Relaxed structures: In4Ga3P6As

One point defect at a time was put into In4Ga3P6As: P vacancy (site 3 of 6); In vacancy (site 2 of 4). The perfect cell has 28 atoms. Its lattice was held, and the atoms relaxed.

In4Ga3P6As (Imm2), relaxed in r2SCAN+D3(BJ):
{"group": "Imm2", "cell": {"a": 4.034, "b": 4.034, "c": 40.193}, "sites": [["As", "2a", 0, 0, 0.0389], ["Ga", "2b", 0, 0.5, 0.0043], ["Ga", "2b", 0, 0.5, 0.138], ["Ga", "2b", 0, 0.5, 0.5735], ["In", "2b", 0, 0.5, 0.2833], ["In", "2b", 0, 0.5, 0.4342], ["In", "2b", 0, 0.5, 0.7079], ["In", "2b", 0, 0.5, 0.8588], ["P", "2a", 0, 0, 0.1699], ["P", "2a", 0, 0, 0.3211], ["P", "2a", 0, 0, 0.4723], ["P", "2a", 0, 0, 0.6057], ["P", "2a", 0, 0, 0.7456], ["P", "2a", 0, 0, 0.8965]]}

A neutral P vacancy (site 3 of 6) in In4Ga3P6As (Imm2), 28-atom cell, relaxed in r2SCAN:
27
Lattice="-4.0521 4.0532 0 -4.0521 -4.0532 0 2.0261 2.0266 20.1911" pbc="T T T"
P -2.026 0 1.147
P -6.078 0 1.155
In -2.05 -2.023 2.719
In -2.002 2.023 2.719
P -4.052 2.027 4.236
P -4.052 -2.027 4.304
In -4.057 0.048 5.828
In -4.048 4.006 5.828
P -6.078 0 7.397
P -2.026 0 7.381
In -2.2 -2.018 8.962
In -1.853 2.018 8.962
P -4.052 2.027 10.272
In -4.044 -0.171 11.581
In -0.008 0.171 11.581
P -2.026 0 13.175
P -2.026 4.053 13.162
Ga -6.035 2.024 14.491
Ga -2.07 2.03 14.491
P 0 2.027 15.804
P -4.052 2.027 15.855
Ga -4.049 -0.014 17.162
Ga -0.003 0.014 17.162
As -2.026 0 18.595
As -2.026 4.053 18.586
Ga -6.074 2.021 20.021
Ga -2.031 2.032 20.021

A neutral P vacancy (site 3 of 6) in In4Ga3P6As (Imm2), 28-atom cell, relaxed in PBEsol:
27
Lattice="-4.0399 4.0402 0 -4.0399 -4.0402 0 2.0199 2.0201 20.0869" pbc="T T T"
P -6.06 0 1.162
P -2.02 0 1.153
In -2.048 -2.017 2.719
In -1.991 2.017 2.719
P -4.04 2.02 4.224
P -4.04 -2.02 4.306
In -4.043 0.054 5.817
In -4.037 3.986 5.817
P -6.06 0 7.377
P -2.02 0 7.366
In -2.215 -2.014 8.935
In -1.825 2.014 8.935
P -4.04 2.02 10.215
In -4.034 -0.189 11.497
In -0.005 0.189 11.497
P -2.02 0 13.078
P -2.02 4.04 13.069
Ga -6.012 2.018 14.393
Ga -2.068 2.023 14.393
P 0 2.02 15.698
P -4.04 2.02 15.761
Ga -4.037 -0.018 17.061
Ga -0.003 0.018 17.061
As -2.02 0 18.497
As -2.02 4.04 18.486
Ga -6.054 2.014 19.925
Ga -2.025 2.027 19.925

A neutral P vacancy (site 3 of 6) in In4Ga3P6As (Imm2), 28-atom cell, relaxed in r2SCAN+D3(BJ):
27
Lattice="-4.0342 4.0344 0 -4.0342 -4.0344 0 2.0171 2.0172 20.0967" pbc="T T T"
P -6.051 0 1.15
P -2.017 0 1.141
In -2.044 -2.014 2.71
In -1.99 2.014 2.71
P -4.034 2.017 4.218
P -4.034 -2.017 4.296
In -4.037 0.053 5.813
In -4.031 3.982 5.813
P -6.051 0 7.375
P -2.017 0 7.365
In -2.206 -2.011 8.943
In -1.828 2.011 8.943
P -4.034 2.017 10.227
In -4.029 -0.187 11.509
In -0.005 0.187 11.509
P -2.017 0 13.1
P -2.017 4.034 13.091
Ga -6.004 2.015 14.413
Ga -2.064 2.019 14.413
P 0 2.017 15.719
P -4.034 2.017 15.776
Ga -4.031 -0.016 17.075
Ga -0.003 0.016 17.075
As -2.017 0 18.504
As -2.017 4.034 18.494
Ga -6.046 2.011 19.925
Ga -2.022 2.023 19.925

A neutral In vacancy (site 2 of 4) in In4Ga3P6As (Imm2), 28-atom cell, spin-polarized, relaxed in r2SCAN:
27
Lattice="-4.0521 4.0532 0 -4.0521 -4.0532 0 2.0261 2.0266 20.1911" pbc="T T T"
P -6.078 0.003 1.148
P -2.026 -0.003 1.148
In -2.026 -2.027 2.72
In -2.026 2.027 2.706
P -4.061 -2.027 4.237
P -4.043 2.027 4.237
In -4.052 0 5.815
In 0 0 5.815
P -2.026 -0.101 7.326
P -6.078 0.101 7.326
In -2.026 2.027 8.75
P -3.952 -2.027 10.177
P -4.152 2.027 10.177
In -4.052 0 11.681
In 0 0 11.681
P -2.026 0.007 13.272
P -2.026 4.046 13.272
Ga -2.026 -2.027 14.559
Ga -2.026 2.027 14.565
P -4.053 2.027 15.893
P 0.001 2.026 15.893
Ga -4.052 0 17.204
Ga 0 0 17.205
As -2.027 0 18.619
As -2.025 4.053 18.619
Ga -2.026 -2.027 20.037
Ga -2.026 2.027 20.037

A neutral In vacancy (site 2 of 4) in In4Ga3P6As (Imm2), 28-atom cell, spin-polarized, relaxed in PBEsol:
27
Lattice="-4.0399 4.0402 0 -4.0399 -4.0402 0 2.0199 2.0201 20.0869" pbc="T T T"
P -6.06 0.011 1.18
P -2.019 -0.011 1.18
In -2.02 2.02 2.728
In -2.02 -2.02 2.772
P -4.063 -2.02 4.281
P -4.016 2.02 4.281
In -4.04 0 5.862
In 0 0 5.862
P -2.02 -0.211 7.394
P -6.06 0.211 7.394
In -2.02 2.02 8.694
P -3.846 -2.02 10.021
P -4.234 2.02 10.021
In -4.04 0 11.543
In 0 0 11.544
P -2.02 0.017 13.136
P -2.02 4.023 13.136
Ga -2.02 -2.02 14.424
Ga -2.02 2.02 14.447
P -4.044 2.021 15.774
P 0.004 2.02 15.774
Ga -4.04 0 17.094
Ga 0 0 17.097
As -2.022 0.001 18.523
As -2.018 4.039 18.523
Ga -2.02 -2.02 19.955
Ga -2.02 2.02 19.957

A neutral In vacancy (site 2 of 4) in In4Ga3P6As (Imm2), 28-atom cell, spin-polarized, relaxed in r2SCAN+D3(BJ):
27
Lattice="-4.0342 4.0344 0 -4.0342 -4.0344 0 2.0171 2.0172 20.0967" pbc="T T T"
P -6.052 0.006 1.151
P -2.017 -0.006 1.151
In -2.017 -2.017 2.727
In -2.017 2.017 2.702
P -4.049 -2.017 4.24
P -4.019 2.017 4.24
In -4.034 0 5.818
In 0 0 5.818
P -2.017 -0.139 7.334
P -6.052 0.139 7.334
In -2.017 2.017 8.713
P -3.894 -2.017 10.089
P -4.174 2.017 10.089
In -4.034 0 11.599
In 0 0 11.599
P -2.017 0.012 13.189
P -2.017 4.022 13.189
Ga -2.017 -2.017 14.472
Ga -2.017 2.017 14.485
P -4.037 2.018 15.807
P 0.002 2.017 15.807
Ga -4.034 0 17.117
Ga 0 0 17.118
As -2.018 0.001 18.53
As -2.016 4.034 18.53
Ga -2.017 -2.017 19.946
Ga -2.017 2.017 19.948
